Relaxed structures: Ti3VSi4

The amount of Mn in Ti3VSi4 was varied, by putting it in place of one Ti atom (site 2 of 3) in cells of 32 and 16 atoms. In each cell the atoms and the lattice relaxed.

Mn substituting for Ti (site 2 of 3) in Ti3VSi4 (Pmmm), 8.33% Mn, spin-polarized, relaxed in PBEsol (VASP):
{"group": "Fmmm", "cell": {"a": 8.326, "b": 13.959, "c": 14.989}, "sites": [["Mn", "4b", 0, 0, 0.5], ["Si", "16j", 0.25, 0.25, 0.1269], ["Si", "16m", 0, 0.1213, 0.3754], ["Si", "16m", 0, 0.1253, 0.1263], ["Si", "16n", 0.2489, 0, 0.1272], ["Ti", "4a", 0, 0, 0], ["Ti", "8c", 0, 0.25, 0.25], ["Ti", "8h", 0, 0.2479, 0], ["Ti", "8i", 0, 0, 0.2478], ["Ti", "16o", 0.2445, 0.1232, 0.5], ["V", "16k", 0.25, 0.1238, 0.25]]}

Mn substituting for Ti (site 2 of 3) in Ti3VSi4 (Pmmm), 16.7% Mn, spin-polarized, relaxed in PBEsol (VASP):
{"group": "Cmmm", "cell": {"a": 6.914, "b": 8.383, "c": 7.447}, "sites": [["Mn", "2a", 0, 0, 0], ["Si", "8n", 0, 0.2511, 0.2529], ["Si", "8o", 0.2419, 0, 0.2472], ["Ti", "2b", 0, 0.5, 0], ["Ti", "2c", 0, 0.5, 0.5], ["Ti", "2d", 0, 0, 0.5], ["Ti", "4e", 0.25, 0.25, 0], ["V", "4f", 0.25, 0.25, 0.5]]}
